Cd2Mg2S3Te (P3m1)

This crystal was derived from Cd2Zn2S3Te (P3m1; itself made from CdS by substitution) by replacing Zn by Mg.

Method
The geometry is from PBEsol (GPAW, 550 eV cutoff) under symmetry constraints. Single-point runs followed with the hybrid HSE06 (our DFT code). Values from the machine-learned potential PET-OMat-S and r2SCAN (our DFT code) follow a separate relaxation.

Computing times, on virtual CPUs of a shared Intel Xeon (Granite Rapids) server
Method | k-points | One run
PBEsol (GPAW) | 11×11×3 | not given
r2SCAN (our DFT code) | 11×11×3 | 83 s on 1 CPU
HSE06 (our DFT code) | 6×6×2 | 3.1 min on 2 CPUs
PET-OMat-S | n/a | under 1 s on 1 CPU
One run is the wall time to compute the 8-atom cell from scratch, at fixed geometry with those k-points, plus any analysis of its bands, orbitals and charges, which differs between methods.

Spin-orbit coupling is left out of the properties listed below, though the crystal holds Te. The formation energy's elemental references include the S8 molecule.

Structure
The crystal is trigonal (P3m1). Its primitive cell in POSCAR format:
Cd2Mg2S3Te
1.0
4.1888 0 0
-2.0944 3.6276 0
0 0 13.5558
S Mg Cd Te
3 2 2 1
Direct
0.6667 0.3333 0.4591
0.6667 0.3333 0.9298
0.3333 0.6667 0.6865
0.3333 0.6667 0.9751
0.3333 0.6667 0.505
0.6667 0.3333 0.274
0.6667 0.3333 0.7429
0.3333 0.6667 0.1817

Stability
At 0 K, PET-OMat-S finds no imaginary vibration in a supercell of 32 atoms.

Properties
Property | Method and value
Band gap (eV) | PBEsol gives 0.36, HSE06 gives 1.28, r2SCAN gives 0.84
Formation energy (eV/atom) | PBEsol gives −0.905, PET-OMat-S gives −0.916, r2SCAN gives −1.108
Volume per atom (Å³) | PBEsol gives 25.75, PET-OMat-S gives 26.95, r2SCAN gives 26.33
Bulk modulus (GPa) | PET-OMat-S gives 46
Harmonic-mean electron mass (m_e) | PBEsol gives 0.148, r2SCAN gives 0.201
Harmonic-mean hole mass (m_e) | PBEsol gives 0.29, r2SCAN gives 0.37

In PBEsol the gap is direct; the valence edge is mainly Te p; the conduction edge is mainly S s and Cd s.